Relaxed structures: ScTiAl6

In ScTiAl6, one Al atom in 24 (next to 8 Al, 2 Sc and 2 Ti) was replaced by Si, Ga or Cd. All runs used one cell of 32 atoms, in which the atoms and the lattice relaxed.

ScTiAl6 (P4/mmm), relaxed in r2SCAN:
{"group": "P4/mmm", "cell": {"a": 4.024, "c": 8.026}, "sites": [["Al", "1c", 0.5, 0.5, 0], ["Al", "1d", 0.5, 0.5, 0.5], ["Al", "4i", 0, 0.5, 0.2565], ["Sc", "1a", 0, 0, 0], ["Ti", "1b", 0, 0, 0.5]]}

ScTiAl6 (P4/mmm), relaxed in PBEsol:
{"group": "P4/mmm", "cell": {"a": 4.013, "c": 8.007}, "sites": [["Al", "1c", 0.5, 0.5, 0], ["Al", "1d", 0.5, 0.5, 0.5], ["Al", "4i", 0, 0.5, 0.2563], ["Sc", "1a", 0, 0, 0], ["Ti", "1b", 0, 0, 0.5]]}

ScTiAl6 (P4/mmm), relaxed in HSE06:
{"group": "P4/mmm", "cell": {"a": 4.028, "c": 8.032}, "sites": [["Al", "1c", 0.5, 0.5, 0], ["Al", "1d", 0.5, 0.5, 0.5], ["Al", "4i", 0, 0.5, 0.2567], ["Sc", "1a", 0, 0, 0], ["Ti", "1b", 0, 0, 0.5]]}

ScTiAl6 (P4/mmm), relaxed in HISS:
{"group": "P4/mmm", "cell": {"a": 4.016, "c": 8.008}, "sites": [["Al", "1c", 0.5, 0.5, 0], ["Al", "1d", 0.5, 0.5, 0.5], ["Al", "4i", 0, 0.5, 0.2568], ["Sc", "1a", 0, 0, 0], ["Ti", "1b", 0, 0, 0.5]]}

Si substituting for Al (next to 8 Al, 2 Sc and 2 Ti) in ScTiAl6 (P4/mmm), 1 in 24, relaxed in r2SCAN:
32
Lattice="0 8.0303 0 -8.0519 0 0 4.0259 4.0152 7.9937" pbc="T T T"
Sc 0 0.042 0.043
Sc -4.026 4.017 -0.001
Sc 0 3.974 0.043
Al -6.048 6.023 0.003
Al -2.004 6.023 0.003
Sc -4.026 8.028 -0.001
Al -4.026 2.008 2.046
Si 0 2.008 2.063
Al -6.024 4.018 2.051
Al -2.028 4.018 2.051
Al -4.026 6.023 2.058
Al 0 6.023 2.059
Al -6.024 8.027 2.051
Al -2.028 8.027 2.051
Ti -4.026 4.001 3.996
Ti 0 3.955 3.954
Al -2.01 6.023 3.998
Al 2.01 6.023 3.998
Ti -4.026 8.044 3.996
Ti 0 8.09 3.954
Al -6.025 10.038 3.999
Al -2.027 10.038 3.999
Al -2.012 4.016 5.941
Al 2.012 4.016 5.941
Al -4.026 6.023 5.94
Al 0 6.023 5.922
Al -2.012 8.029 5.941
Al 2.012 8.029 5.941
Al 0 10.038 5.949
Al -4.026 10.038 5.964
Al -1.991 6.023 7.98
Al 1.991 6.023 7.98

Si substituting for Al (next to 8 Al, 2 Sc and 2 Ti) in ScTiAl6 (P4/mmm), 1 in 24, relaxed in PBEsol:
32
Lattice="0 8.0061 0 -8.032 0 0 4.016 4.003 7.9733" pbc="T T T"
Sc 0 0.042 0.045
Sc -4.016 4.005 -0.001
Sc 0 3.961 0.045
Al -6.033 6.005 0.003
Al -1.999 6.005 0.003
Sc -4.016 8.005 -0.001
Al -4.016 2.002 2.039
Al -6.01 4.003 2.044
Al -2.022 4.003 2.044
Al -6.01 8.006 2.044
Al -2.022 8.006 2.044
Si 0 2.002 2.054
Al -4.016 6.005 2.051
Al 0 6.005 2.053
Ti 0 3.937 3.942
Ti 0 8.072 3.942
Al -6.009 2.002 3.987
Al -2.023 2.002 3.987
Ti -4.016 3.988 3.985
Al -2.005 6.005 3.987
Al 2.005 6.005 3.987
Ti -4.016 8.021 3.985
Al -2.008 4.004 5.928
Al 2.008 4.004 5.928
Al -4.016 6.005 5.926
Al 0 6.005 5.906
Al -2.008 8.005 5.928
Al 2.008 8.005 5.928
Al 0 10.008 5.936
Al -4.016 10.008 5.95
Al -1.988 6.005 7.964
Al 1.988 6.005 7.964

Si substituting for Al (next to 8 Al, 2 Sc and 2 Ti) in ScTiAl6 (P4/mmm), 1 in 24, relaxed in HSE06:
32
Lattice="0 8.0378 0 -8.0567 0 0 4.0283 4.0189 8.0017" pbc="T T T"
Sc 0 0.043 0.043
Sc 0 3.976 0.043
Al -6.052 6.028 0.002
Al -2.005 6.028 0.002
Al -4.028 2.009 2.05
Si 0 2.009 2.068
Al -6.028 4.021 2.054
Al -2.029 4.021 2.054
Al -4.028 6.028 2.062
Al 0 6.028 2.06
Al -6.028 8.035 2.054
Al -2.029 8.035 2.054
Al -6.029 2.009 4.002
Al -2.027 2.009 4.002
Ti -4.028 4.005 4
Ti 0 3.962 3.958
Al -2.012 6.028 4.002
Al 2.012 6.028 4.002
Ti -4.028 8.051 4
Ti 0 8.095 3.958
Al -2.013 4.02 5.945
Al 2.013 4.02 5.945
Al -4.028 6.028 5.946
Al 0 6.028 5.93
Al -2.013 8.037 5.945
Al 2.013 8.037 5.945
Al -4.028 10.047 5.966
Al 0 10.047 5.952
Al -1.992 6.028 7.99
Al 1.992 6.028 7.99
Sc 0 8.04 8.001
Sc 0 12.055 8.001

Ga substituting for Al (next to 8 Al, 2 Sc and 2 Ti) in ScTiAl6 (P4/mmm), 1 in 24, relaxed in r2SCAN:
32
Lattice="0 8.0446 0 -8.0452 0 0 4.0226 4.0223 8.0216" pbc="T T T"
Sc 0 0.012 0.013
Sc -4.023 4.023 0.001
Sc 0 4.01 0.013
Al -6.037 6.033 0.001
Al -2.008 6.033 0.001
Sc -4.023 8.044 0.001
Ga 0 2.011 2.049
Al -4.023 2.011 2.055
Al -6.027 4.031 2.058
Al -2.018 4.031 2.058
Al -4.023 6.033 2.062
Al 0 6.033 2.06
Al -6.027 8.036 2.058
Al -2.018 8.036 2.058
Ti -4.023 4.014 4.01
Ti 0 4.012 4.002
Al -2.011 6.033 4.013
Al 2.011 6.033 4.013
Ti -4.023 8.053 4.01
Ti 0 8.055 4.002
Al -6.031 10.056 4.014
Al -2.014 10.056 4.014
Al -2.011 4.022 5.964
Al 2.011 4.022 5.964
Al -4.023 6.033 5.964
Al 0 6.033 5.961
Al -2.011 8.045 5.964
Al 2.011 8.045 5.964
Al -4.023 10.056 5.973
Al 0 10.056 5.965
Al -2.001 6.033 8.009
Al 2.001 6.033 8.009

Ga substituting for Al (next to 8 Al, 2 Sc and 2 Ti) in ScTiAl6 (P4/mmm), 1 in 24, relaxed in PBEsol:
32
Lattice="0 8.0204 0 -8.0222 0 0 4.0111 4.0102 8.0015" pbc="T T T"
Sc 0 0.011 0.013
Sc -4.011 4.011 0.001
Sc 0 3.999 0.013
Al -6.02 6.015 0
Al -2.002 6.015 0
Sc -4.011 8.02 0.001
Al -4.011 2.005 2.048
Ga 0 2.005 2.043
Al -6.011 4.016 2.051
Al -2.011 4.016 2.051
Al -4.011 6.015 2.054
Al 0 6.015 2.053
Al -6.011 8.015 2.051
Al -2.011 8.015 2.051
Al -6.015 2.005 4.002
Al -2.007 2.005 4.002
Ti -4.011 4.002 4
Ti 0 4 3.992
Al -2.005 6.015 4.003
Al 2.005 6.015 4.003
Ti -4.011 8.029 4
Ti 0 8.031 3.992
Al 0 6.015 5.948
Al -2.005 4.01 5.951
Al 2.005 4.01 5.951
Al -4.011 6.015 5.952
Al -2.005 8.021 5.951
Al 2.005 8.021 5.951
Al -4.011 10.026 5.959
Al 0 10.026 5.951
Al -1.996 6.015 7.993
Al 1.996 6.015 7.993

Ga substituting for Al (next to 8 Al, 2 Sc and 2 Ti) in ScTiAl6 (P4/mmm), 1 in 24, relaxed in HSE06:
32
Lattice="0 8.053 0 -8.0518 0 0 4.0259 4.0265 8.0295" pbc="T T T"
Sc -4.026 0 0.001
Sc 0 0.009 0.011
Sc -4.026 4.027 0.001
Sc 0 4.017 0.011
Al -6.042 6.04 0
Al -2.01 6.04 0
Al -4.026 2.013 2.059
Ga 0 2.013 2.053
Al -6.033 4.034 2.062
Al -2.019 4.034 2.062
Al -4.026 6.04 2.066
Al 0 6.04 2.064
Al -6.033 8.045 2.062
Al -2.019 8.045 2.062
Ti -4.026 4.018 4.014
Ti 0 4.019 4.008
Al -2.012 6.04 4.017
Al 2.012 6.04 4.017
Ti -4.026 8.061 4.014
Ti 0 8.061 4.008
Al -2.015 10.066 4.017
Al 2.015 10.066 4.017
Al -2.012 4.027 5.968
Al 2.012 4.027 5.968
Al -4.026 6.04 5.969
Al 0 6.04 5.967
Al -2.012 8.053 5.968
Al 2.012 8.053 5.968
Al -4.026 10.066 5.976
Al 0 10.066 5.969
Al -2.003 6.04 8.018
Al 2.003 6.04 8.018

Cd substituting for Al (next to 8 Al, 2 Sc and 2 Ti) in ScTiAl6 (P4/mmm), 1 in 24, relaxed in r2SCAN:
32
Lattice="0 8.0809 0 -8.0528 0 0 4.0264 4.0405 8.0679" pbc="T T T"
Al -4.026 2.02 2.069
Cd 0 2.02 2.055
Al -6.032 4.064 2.07
Al -2.021 4.064 2.07
Al -4.026 6.061 2.069
Al 0 6.061 2.068
Al -6.032 8.057 2.07
Al -2.021 8.057 2.07
Ti -4.026 4.04 4.038
Al -6.035 6.061 4.04
Al -2.018 6.061 4.04
Ti -4.026 8.081 4.038
Al -2.015 10.101 4.046
Al 2.015 10.101 4.046
Ti 0 4.097 4.075
Ti 0 8.025 4.075
Al -2.012 4.04 5.999
Al 2.012 4.04 5.999
Al -4.026 6.061 6.003
Al 0 6.061 6.017
Al -2.012 8.082 5.999
Al 2.012 8.082 5.999
Al -4.026 10.101 5.989
Al 0 10.101 5.99
Al -2.008 6.061 8.048
Al 2.008 6.061 8.048
Sc -4.026 8.115 8.034
Sc -4.026 12.088 8.034
Sc 0 4.042 8.065
Sc 0 8.079 8.065
Al -2.006 10.101 8.064
Al 2.006 10.101 8.064

Cd substituting for Al (next to 8 Al, 2 Sc and 2 Ti) in ScTiAl6 (P4/mmm), 1 in 24, relaxed in PBEsol:
32
Lattice="0 8.0559 0 -8.0269 0 0 4.0135 4.0279 8.0431" pbc="T T T"
Cd 0 2.014 2.05
Al -4.013 2.014 2.06
Al -6.016 4.047 2.061
Al -2.011 4.047 2.061
Al -4.013 6.042 2.061
Al 0 6.042 2.059
Al -6.016 8.037 2.061
Al -2.011 8.037 2.061
Ti -4.013 4.026 4.025
Al -6.015 6.042 4.027
Al -2.012 6.042 4.027
Ti -4.013 8.057 4.025
Al -2.006 10.07 4.03
Al 2.006 10.07 4.03
Ti 0 4.086 4.064
Ti 0 7.998 4.064
Al -2.005 4.027 5.982
Al 2.005 4.027 5.982
Al -4.013 6.042 5.986
Al 0 6.042 6.003
Al -2.005 8.057 5.982
Al 2.005 8.057 5.982
Al -4.013 10.07 5.971
Al 0 10.07 5.973
Sc 0 4.03 8.04
Al -2.005 6.042 8.029
Al 2.005 6.042 8.029
Sc -4.013 8.09 8.008
Sc 0 8.054 8.04
Al -2 10.07 8.039
Al 2 10.07 8.039
Sc -4.013 12.049 8.008

Cd substituting for Al (next to 8 Al, 2 Sc and 2 Ti) in ScTiAl6 (P4/mmm), 1 in 24, relaxed in HSE06:
32
Lattice="0 8.087 0 -8.0593 0 0 4.0297 4.0435 8.0771" pbc="T T T"
Al -4.03 2.022 2.073
Cd 0 2.022 2.058
Al -6.038 4.066 2.074
Al -2.022 4.066 2.074
Al -4.03 6.065 2.073
Al 0 6.065 2.074
Al -6.038 8.065 2.074
Al -2.022 8.065 2.074
Ti -4.03 4.045 4.043
Al -2.018 6.065 4.045
Al 2.018 6.065 4.045
Ti -4.03 8.085 4.043
Al -2.017 10.109 4.049
Al 2.017 10.109 4.049
Ti 0 4.1 4.084
Ti 0 8.031 4.084
Al -2.013 4.043 6.004
Al 2.013 4.043 6.004
Al -4.03 6.065 6.008
Al 0 6.065 6.022
Al -2.013 8.088 6.004
Al 2.013 8.088 6.004
Al -4.03 10.109 5.994
Al 0 10.109 5.995
Sc -4.03 8.123 8.04
Sc -4.03 12.094 8.04
Sc 0 4.045 8.074
Al -2.012 6.065 8.058
Al 2.012 6.065 8.058
Sc 0 8.085 8.074
Al -2.008 10.109 8.073
Al 2.008 10.109 8.073

Cd substituting for Al (next to 8 Al, 2 Sc and 2 Ti) in ScTiAl6 (P4/mmm), 1 in 24, relaxed in HISS:
32
Lattice="0 8.0645 0 -8.0344 0 0 4.0172 4.0323 8.0519" pbc="T T T"
Al -4.017 2.016 2.068
Cd 0 2.016 2.053
Al -6.019 4.054 2.07
Al -2.016 4.054 2.07
Al -4.017 6.048 2.067
Al 0 6.048 2.069
Al -6.019 8.043 2.07
Al -2.016 8.043 2.07
Ti -4.017 4.034 4.029
Al -2.011 6.048 4.032
Al 2.011 6.048 4.032
Ti -4.017 8.063 4.029
Al -2.01 10.081 4.036
Al 2.01 10.081 4.036
Ti 0 4.09 4.071
Ti 0 8.007 4.071
Al -2.007 4.031 5.984
Al 2.007 4.031 5.984
Al -4.017 6.048 5.989
Al 0 6.048 6.003
Al -2.007 8.065 5.984
Al 2.007 8.065 5.984
Al -4.017 10.081 5.974
Al 0 10.081 5.975
Sc 0 4.034 8.049
Al -2.005 6.048 8.034
Al 2.005 6.048 8.034
Sc -4.017 8.101 8.015
Sc 0 8.063 8.049
Al -2.001 10.081 8.047
Al 2.001 10.081 8.047
Sc -4.017 12.061 8.015
